Computed properties of Li2TaNbAs2Cl2 (P-6m2)

This crystal was built from LiNbNCl (P-6m2; itself made from NaNbO2 by substitution) by making a 3 + 3 superlattice of Nb and Ta (0001) planes (on the ordered crystal's own axes), then replacing N by As.

The DFT code relaxed the cell in PBE+D3(BJ), with the DFT code's soft PAW datasets, plane waves to 420 eV, Gaussian smearing of 0.1 eV. That geometry also served for r2SCAN+D3(BJ)+SOC.

Computing times, on virtual CPUs of a shared Intel Xeon (Granite Rapids) server
Method | k-points | One run
PBE+D3(BJ) | 10×10×1 | 3.3 min on 1 CPU
r2SCAN+D3(BJ)+SOC | 10×10×1 | 11 min on 4 CPUs
One run is the wall time to compute the 24-atom cell from scratch, at fixed geometry with those k-points, plus any analysis of its bands, orbitals and charges, which differs between methods.

An atom moved by 1.2 Å as the cell relaxed, so its bonds may not be those that it was built with. A machine-learned potential finds that this structure, once disturbed, distorts and gains at least 96 meV per atom. The density of states is a broadened average over interpolated bands, and can be 20% or more from the value at the Fermi level itself.

Formation energy (eV/atom): PBE+D3(BJ) gives −0.584
Volume per atom (Å³): PBE+D3(BJ) gives 16.29
Density of states within 0.4 eV of E_F (states/eV per atom): PBE+D3(BJ) gives 0.64, r2SCAN+D3(BJ)+SOC gives 0.56

It has no band gap in PBE+D3(BJ), and the states at the Fermi level are mainly Nb d and Ta d.

data_Li2TaNbAs2Cl2
_symmetry_space_group_name_H-M 'P-6m2'
_symmetry_Int_Tables_number 187
_cell_length_a 3.195
_cell_length_b 3.195
_cell_length_c 44.229
_cell_angle_alpha 90
_cell_angle_beta 90
_cell_angle_gamma 120
loop_
_atom_site_label
_atom_site_fract_x
_atom_site_fract_y
_atom_site_fract_z
Li1 0.3333 0.6667 0.0849
Li2 0.3333 0.6667 0.2509
Li3 0.3333 0.6667 0.4173
As1 0 0 0.125
As2 0 0 0.21
As3 0 0 0.4577
Cl1 0.6667 0.3333 0.2902
Cl2 0.6667 0.3333 0.0441
Cl3 0.6667 0.3333 0.3772
Ta1 0.6667 0.3333 0.1673
Nb1 0.6667 0.3333 0.5
Nb2 0 0 0.3341
Ta2 0 0 0